Tetragonal HfSnS4 from first principles

HfSnS4 was modelled from HfZrO4 (R-3m; itself made from ZrO2 by substitution) by replacing Zr by Sn, then replacing O by S, then relaxing it anew from a structure of space group I41/a.

Method
The geometry is from PBE (ABINIT, 18 Ha cutoff) under symmetry constraints. Single-point runs followed with r2SCAN (VASP) and LDA (Quantum ESPRESSO). Values from the machine-learned potential PET-OMat-S follow a separate relaxation.

Computing times, on virtual CPUs of a shared server
Method | k-points | One run
PBE (ABINIT) | 6×6×6 | 2.5 min on 16 CPUs
LDA (Quantum ESPRESSO) | 6×6×6 | not given
r2SCAN (VASP) | 6×6×6 | not given
PET-OMat-S | n/a | under 1 s on 1 CPU
One run is the wall time to compute the 12-atom cell from scratch, at fixed geometry with those k-points, plus any analysis of its bands, orbitals and charges, which differs between methods.

The formation energy's elemental references include the S8 molecule.

Structure
The crystal is tetragonal (I41/a). Its primitive cell in fractional coordinates:
a, b, c = 7.956, 7.956, 7.956 Å; α, β, γ = 134.11°, 134.11°, 66.92°
S 0.698 0.2134 0.0936
S 0.6302 0.6456 0.5936
S 0.7866 0.8802 0.4846
S 0.3544 0.948 0.9846
S 0.3956 0.302 0.5154
S 0.9634 0.3698 0.0154
S 0.052 0.0366 0.4064
S 0.1198 0.6044 0.9064
Sn 0.5 0.5 0
Sn 0.25 0.75 0.5
Hf 0 0 0
Hf 0.75 0.25 0.5

Hf has 8 S at 2.60 to 2.76 Å; Sn has 4 S at 2.48 Å.

Stability
At 0 K, PET-OMat-S finds no imaginary vibration at the zone centre. In PBE another structure, of space group Cmmm, lies 14 meV/atom lower.

Properties
Property | Method and value
Band gap (eV) | PBE gives 0.19, r2SCAN gives 0.49, LDA gives 0.08
Formation energy (eV/atom) | PBE gives −0.817, PET-OMat-S gives −0.831
Volume per atom (Å³) | PBE gives 21.28, PET-OMat-S gives 21.23
Bulk modulus (GPa) | PET-OMat-S gives 87